Crystal record: MnCo2NiPt4 (Fmm2)

MnCo2NiPt4 was modelled from MnCo2Ni5 (Fmm2) by replacing 80% of the Ni by Pt in an ordered pattern.

Method
We optimised the atoms and lattice with plane-wave r2SCAN in VASP, keeping the symmetry. For comparison we relaxed it with PBEsol (VASP) and the machine-learned potential MACE-MPA-0.

Computing times, on virtual CPUs of a shared Intel Xeon server
Method | k-points | One run
r2SCAN (VASP) | 10×10×10 | not given
PBEsol (VASP) | 10×10×10 | not given
MGGAC (VASP) | 10×10×10 | not given
MACE-MPA-0 | n/a | under 1 s on 1 CPU
PBEsol+DMFT (w2dynamics) | 8×8×8 | 13 min on 16 CPUs
One run is the wall time to compute the 8-atom cell from scratch, at fixed geometry with those k-points, plus any analysis of its bands, orbitals and charges, which differs between methods. DMFT's k-points and times are for primitive cells, which can have fewer atoms, and one run covers its bands and all the iterations of its loop.

r2SCAN tends to overstate a metal's moments. The formation energy's elemental references include antiferromagnetic fcc Mn. Bulk MnCo2NiPt4 was computed with parallel spins. At its relaxed geometry under PBEsol, one antiparallel start ends about 70 meV per magnetic atom higher, and no other order was tried.

Structure
The crystal is orthorhombic (Fmm2). Its primitive cell in POSCAR format:
MnCo2NiPt4
1.0
0 4.3663 4.6162
2.7172 0 4.6162
2.7172 4.3663 0
Mn Co Ni Pt
1 2 1 4
Direct
0.9973 0.9973 0.0027
0.9158 0.4227 0.5773
0.4227 0.9158 0.0842
0.4972 0.4972 0.5028
0.4261 0.4261 0.0739
0.9261 0.9261 0.5739
0.492 0.9929 0.508
0.9929 0.492 0.0071

Properties
Property | r2SCAN | PBEsol | MACE-MPA-0
Formation energy (eV/atom) | −0.269 | −0.125 | −0.153
Spin moment per atom (μB) | 1.30 | 1.18 | n/a
Volume per atom (Å³) | 13.69 | 13.19 | 13.86
Bulk modulus (GPa) | n/a | n/a | 205

It has no band gap in r2SCAN, and the states at the Fermi level are mainly Co d and Pt d. Dynamical mean-field theory (PBEsol+DMFT in w2dynamics; U = 7.3 eV and J = 0.88 eV on Co d; U = 6 eV and J = 0.76 eV on Mn d; U = 8.5 eV and J = 0.93 eV on Ni d) describes the paramagnet at 600 K. Such results depend on U and J. The paramagnet is a metal whose carriers scatter off the localised d electrons of Mn, so no mass enhancement is given. It has unscreened d moments of up to 3.9 μB.

Stability
At 0 K, MACE-MPA-0 finds no imaginary vibration in a supercell of 64 atoms. Its r2SCAN energy of mixing from MnCo2Ni5 and MnCo2Pt5 in the Fmm2 structure is −36 meV/atom.